Relaxed structures: BiFeO3

Biaxial strain was applied to BiFeO3 in the (0001) plane. Positive strain is tensile. The atoms and the rest of the lattice relaxed, so that the only stress is the imposed one.

BiFeO3 (R3c), +0.5% biaxial strain in the (0001) plane, spin-polarized, relaxed in PBE (VASP):
{"group": "R3c", "cell": {"a": 5.647, "c": 13.963}, "sites": [["Bi", "6a", 0, 0, 0.4995], ["Fe", "6a", 0, 0, 0.2231], ["O", "18b", 0.1013, 0.3494, 0.2848]]}

BiFeO3 (R3c), +1% biaxial strain in the (0001) plane, spin-polarized, relaxed in PBE (VASP):
{"group": "R3c", "cell": {"a": 5.675, "c": 13.919}, "sites": [["Bi", "6a", 0, 0, 0.0002], ["Fe", "6a", 0, 0, 0.2765], ["O", "18b", 0.0162, 0.4349, 0.0488]]}

BiFeO3 (R3c), +1.5% biaxial strain in the (0001) plane, spin-polarized, relaxed in PBE (VASP):
{"group": "R3c", "cell": {"a": 5.703, "c": 13.877}, "sites": [["Bi", "6a", 0, 0, 0.4999], ["Fe", "6a", 0, 0, 0.2761], ["O", "18b", 0.0162, 0.4352, 0.049]]}

BiFeO3 (R3c), +1.5% biaxial strain in the (0001) plane, other dimensions held, spin-polarized, relaxed in PBE (VASP):
{"group": "R3c", "cell": {"a": 5.703, "c": 14.013}, "sites": [["Bi", "6a", 0, 0, 0.4986], ["Fe", "6a", 0, 0, 0.2763], ["O", "18b", 0.0159, 0.4359, 0.0494]]}
